Crystal record: Y3GeN3O2 (Fmm2)

Y3GeN3O2 was derived from La3GeN3O2 (Fmm2; itself made from La3SiN3O2 by substitution) by replacing La by Y.

How was it computed?
r2SCAN: meta-GGA DFT (VASP), gave the structure
HSE06@PBE: hybrid DFT (GPAW), at the r2SCAN geometry
PBEsol: plane-wave DFT (VASP), relaxed for itself

Computing times, on virtual CPUs of a shared Intel Xeon server
Method | k-points | One run
r2SCAN (VASP) | 4×4×4 | not given
PBEsol (VASP) | 4×4×4 | not given
revTPSS (VASP) | 4×4×4 | not given
HSE06@PBE (GPAW) | 2×2×2 | 4.3 min on 4 CPUs
One run is the wall time to compute the 18-atom cell from scratch, at fixed geometry with those k-points, plus any analysis of its bands, orbitals and charges, which differs between methods.

A machine-learned potential finds that this structure, once disturbed, distorts and gains at least 8 meV per atom.

Where are the atoms?
The crystal is orthorhombic (Fmm2). Its primitive cell in POSCAR format:
Y3GeN3O2
1.0
0 5.5422 4.4833
4.5616 0 4.4833
4.5616 5.5422 0
N O Ge Y
6 4 2 6
Direct
0.7053 0.9909 0.0091
0.2011 0.7972 0.5099
0.5081 0.4901 0.2028
0.9909 0.7053 0.2947
0.7972 0.2011 0.4919
0.4901 0.5081 0.7989
0.49 0.0054 0.51
0.0054 0.49 0.9946
0.0097 0.2941 0.7059
0.2941 0.0097 0.9903
0.7436 0.249 0.751
0.249 0.7436 0.2564
0.6736 0.6736 0.3264
0.3314 0.3314 0.6686
0.8204 0.1735 0.1796
0.1735 0.8204 0.8265
0.2582 0.2582 0.2418
0.7582 0.7582 0.7418

What does the calculation predict?
Property | r2SCAN | HSE06@PBE | PBEsol
Band gap (eV) | 2.72 | 3.57 | 2.27
Formation energy (eV/atom) | −2.128 | n/a | −1.995
Volume per atom (Å³) | 12.59 | n/a | 12.34
Harmonic-mean electron mass (m_e) | 0.733 | n/a | 0.663

In r2SCAN the gap is indirect; the valence edge is mainly N p; the conduction edge is mainly Y d.

What is known of its stability?
At 0 K, the machine-learned potential MACE-MPA-0 finds it unstable, with imaginary vibration at the zone centre (down to 68i cm⁻¹).